Triclinic HfPbSi4N8 from first principles

HfPbSi4N8 was built from GeSi2N4 (Cc; itself made from Si3N4 by substitution) by replacing Ge by Pb, then replacing 50% of the Pb by Hf in an ordered pattern.

The geometry is from PBE (our DFT code, 420 eV cutoff). Single-point runs followed with the hybrid HSEsol (VASP). Values from the machine-learned potential SevenNet-l3i5 follow a separate relaxation.

Computing times, on virtual CPUs of a shared Intel Xeon (Granite Rapids) server
Method | k-points | One run
PBE (our DFT code) | 5×5×5 | 3.8 min on 1 CPU
r2SCAN (VASP) | 5×5×5 | not given
HSEsol (VASP) | 3×3×3 | not given
SevenNet-l3i5 | n/a | under 1 s on 1 CPU
One run is the wall time to compute the 14-atom cell from scratch, at fixed geometry with those k-points, plus any analysis of its bands, orbitals and charges, which differs between methods.

Spin-orbit coupling is left out of the properties listed below, though the crystal holds Pb.

The crystal is triclinic (P1). Its primitive cell in extended XYZ format, in Å:
14
Lattice="3.2495 -4.9377 0.0492 3.1965 4.9039 0.1914 -3.0533 0.0857 4.9594" pbc="T T T"
N 0.293 -2.676 2.674
N 2.055 -4.769 1.932
N 1.714 2.283 5.036
N 1.412 0.233 3.068
N 3.116 -0.206 0.427
N 3.196 -2.133 2.552
N 1.753 2.75 0.292
N 0.486 4.823 4.454
Si 4.158 -1.059 1.412
Si 0.128 3.104 4.316
Si 1.719 -3.054 1.769
Si 2.61 1.114 3.885
Hf -0.253 -0.807 3.531
Pb 1.361 0.758 1.05

At 0 K, PBE finds no imaginary vibration at the zone centre. Its PBE energy of mixing from PbSi2N4 and HfSi2N4 in the Cc structure is +26 meV/atom.

Method | Band gap (eV) | Formation energy (eV/atom) | Volume per atom (Å³) | Bulk modulus (GPa)
PBE | 0.92 | −0.537 | 11.49 | 149
HSEsol | 1.90 | n/a | n/a | n/a
SevenNet-l3i5 | n/a | −0.639 | 11.41 | 151

In PBE the gap is indirect; the valence edge is mainly N p; the conduction edge is mainly N p, Pb s and N s. In VASP, PBE gives a formation energy of −0.583 eV/atom.